Trigonal Pb8SeS3Te4 from first principles

This crystal was modelled from Pb2SeTe (R-3m; itself made from PbSe by substitution) by replacing 75% of the Se by S in an ordered pattern.

We optimised the atoms and lattice with plane-wave PBEsol, keeping the symmetry. We then ran r2SCAN+rVV10 on the result. For comparison we relaxed it with the machine-learned potential MACE-MPA-0.

Computing times, on virtual CPUs of a shared Intel Xeon (Granite Rapids) server
Method | k-points | One run
PBEsol | 3×3×3 | 98 s on 1 CPU
r2SCAN+rVV10 | 3×3×3 | 41 s on 2 CPUs
MACE-MPA-0 | n/a | under 1 s on 1 CPU
One run is the wall time to compute the 16-atom cell from scratch, at fixed geometry with those k-points, plus any analysis of its bands, orbitals and charges, which differs between methods.

Spin-orbit coupling is left out of the properties listed below, though the crystal holds Pb and Te. The formation energy's elemental references include the S8 molecule.

data_Pb8SeS3Te4
_symmetry_space_group_name_H-M 'R-3m'
_symmetry_Int_Tables_number 166
_cell_length_a 8.763
_cell_length_b 8.763
_cell_length_c 21.414
_cell_angle_alpha 90
_cell_angle_beta 90
_cell_angle_gamma 120
loop_
_atom_site_label
_atom_site_fract_x
_atom_site_fract_y
_atom_site_fract_z
S1 0 0.5 0.5
Se1 0 0 0.5
Te1 0 0.5 0
Te2 0 0 0
Pb1 0.1643 0.3286 0.0912
Pb2 0 0 0.2414

Band gap (eV): PBEsol gives 0.40, r2SCAN+rVV10 gives 0.72
Formation energy (eV/atom): PBEsol gives −0.450, MACE-MPA-0 gives −0.477
Volume per atom (Å³): PBEsol gives 29.67, MACE-MPA-0 gives 31.66
Bulk modulus (GPa): MACE-MPA-0 gives 42
Harmonic-mean electron mass (m_e): PBEsol gives 0.121, r2SCAN+rVV10 gives 0.146
Harmonic-mean hole mass (m_e): PBEsol gives 0.11, r2SCAN+rVV10 gives 0.12

In PBEsol the gap is direct in this ordered cell; the valence edge is mainly Te p, Pb s and S p; the conduction edge is mainly Pb p.

At 0 K, MACE-MPA-0 finds no imaginary vibration at the zone centre.